Crystal record: AlIn2BNP3 (Cm)

This crystal was derived from Al3BNP3 (Cm; itself made from AlP by substitution) by replacing 66.7% of the Al by In in an ordered pattern.

Method
r2SCAN: meta-GGA DFT (our DFT code), gave the structure
PBEsol: plane-wave DFT (our DFT code), relaxed for itself
MACE-MPA-0: machine-learned potential, relaxed for itself

Computing times, on virtual CPUs of a shared AMD EPYC server
Method | k-points | One run
r2SCAN (our DFT code) | 8×8×5 | 91 s on 1 CPU
PBEsol (our DFT code) | 8×8×5 | 54 s on 1 CPU
HSE06 (our DFT code) | 4×4×3 | 59 s on 1 CPU
SCAN0 (VASP) | 5×5×3 | not given
MACE-MPA-0 | n/a | under 1 s on 1 CPU
One run is the wall time to compute the 8-atom cell from scratch, at fixed geometry with those k-points, plus any analysis of its bands, orbitals and charges, which differs between methods. Semilocal runs correct the energies, forces and stresses of HSE06 (our DFT code) for a coarse k-mesh, and a single run's time leaves them out.

The formation energy's elemental references include orthorhombic P.

Structure
data_AlIn2BNP3
_symmetry_space_group_name_H-M 'Cm'
_symmetry_Int_Tables_number 8
_cell_length_a 11.932
_cell_length_b 3.698
_cell_length_c 6.569
_cell_angle_alpha 90
_cell_angle_beta 97.8
_cell_angle_gamma 90
loop_
_atom_site_label
_atom_site_fract_x
_atom_site_fract_y
_atom_site_fract_z
B1 0.4929 0 0.5571
N1 0.4316 0 0.7473
In1 0.9874 0 0.9576
In2 0.7467 0 0.2695
Al1 0.2712 0 0.7241
P1 0.9562 0 0.3732
P2 0.1986 0 0.0305
P3 0.6654 0 0.5906

Properties
Formation energy (eV/atom): r2SCAN gives −0.241, PBEsol gives −0.152, MACE-MPA-0 gives −0.157
Volume per atom (Å³): r2SCAN gives 17.95, PBEsol gives 17.67, MACE-MPA-0 gives 18.46
Bulk modulus (GPa): PBEsol gives 90, MACE-MPA-0 gives 66
Shear modulus (GPa): PBEsol gives 44, MACE-MPA-0 gives 25

It has no band gap in r2SCAN.

Stability
At 0 K, r2SCAN finds no imaginary vibration at the zone centre, though MACE-MPA-0 finds it unstable, with imaginary vibration in a supercell of 64 atoms (down to 41i cm⁻¹). Its r2SCAN energy of mixing from Al3BNP3 and In3BNP3 in the Cm structure is −45 meV/atom.